Relaxed structures: Ti2SiGe3

Biaxial strain was applied to Ti2SiGe3 in the (001) plane. Positive strain is tensile. Indices refer to the conventional cell of the ordered crystal (C222). The atoms and the rest of the lattice relaxed, so that the only stress is the imposed one.

Ti2SiGe3 (C222), relaxed in PBEsol (Quantum ESPRESSO):
{"group": "C222", "cell": {"a": 4.933, "b": 8.449, "c": 8.675}, "sites": [["Ge", "4h", 0, 0.3335, 0.5], ["Ge", "8l", 0.2447, 0.0831, 0.7538], ["Si", "4g", 0, 0.1692, 0], ["Ti", "2b", 0, 0.5, 0], ["Ti", "2d", 0, 0, 0.5], ["Ti", "4k", 0.25, 0.25, 0.2467]]}

Ti2SiGe3 (C222), -2% biaxial strain in the (001) plane, relaxed in PBEsol (Quantum ESPRESSO):
{"group": "C222", "cell": {"a": 4.833, "b": 8.278, "c": 8.734}, "sites": [["Ge", "4h", 0, 0.3344, 0.5], ["Ge", "8l", 0.2454, 0.0843, 0.7536], ["Si", "4g", 0, 0.1669, 0], ["Ti", "2b", 0, 0.5, 0], ["Ti", "2d", 0, 0, 0.5], ["Ti", "4k", 0.25, 0.25, 0.2468]]}

Ti2SiGe3 (C222), -1% biaxial strain in the (001) plane, relaxed in PBEsol (Quantum ESPRESSO):
{"group": "C222", "cell": {"a": 4.882, "b": 8.362, "c": 8.704}, "sites": [["Ge", "4h", 0, 0.334, 0.5], ["Ge", "8l", 0.2451, 0.0837, 0.7536], ["Si", "4g", 0, 0.168, 0], ["Ti", "2b", 0, 0.5, 0], ["Ti", "2d", 0, 0, 0.5], ["Ti", "4k", 0.25, 0.25, 0.2467]]}

Ti2SiGe3 (C222), +1% biaxial strain in the (001) plane, relaxed in PBEsol (Quantum ESPRESSO):
{"group": "C222", "cell": {"a": 4.981, "b": 8.531, "c": 8.643}, "sites": [["Ge", "4h", 0, 0.3329, 0.5], ["Ge", "8l", 0.2443, 0.0825, 0.7538], ["Si", "4g", 0, 0.1706, 0], ["Ti", "2b", 0, 0.5, 0], ["Ti", "2d", 0, 0, 0.5], ["Ti", "4k", 0.25, 0.25, 0.2467]]}

Ti2SiGe3 (C222), +2% biaxial strain in the (001) plane, relaxed in PBEsol (Quantum ESPRESSO):
{"group": "C222", "cell": {"a": 5.03, "b": 8.616, "c": 8.611}, "sites": [["Ge", "4h", 0, 0.3323, 0.5], ["Ge", "8l", 0.2438, 0.0817, 0.7539], ["Si", "4g", 0, 0.1722, 0], ["Ti", "2b", 0, 0.5, 0], ["Ti", "2d", 0, 0, 0.5], ["Ti", "4k", 0.25, 0.25, 0.2468]]}

Ti2SiGe3 (C222), +2% biaxial strain in the (001) plane, other dimensions held, relaxed in PBEsol (Quantum ESPRESSO):
{"group": "C222", "cell": {"a": 5.03, "b": 8.616, "c": 8.674}, "sites": [["Ge", "4h", 0, 0.3326, 0.5], ["Ge", "8l", 0.2439, 0.082, 0.754], ["Si", "4g", 0, 0.1717, 0], ["Ti", "2b", 0, 0.5, 0], ["Ti", "2d", 0, 0, 0.5], ["Ti", "4k", 0.25, 0.25, 0.2467]]}
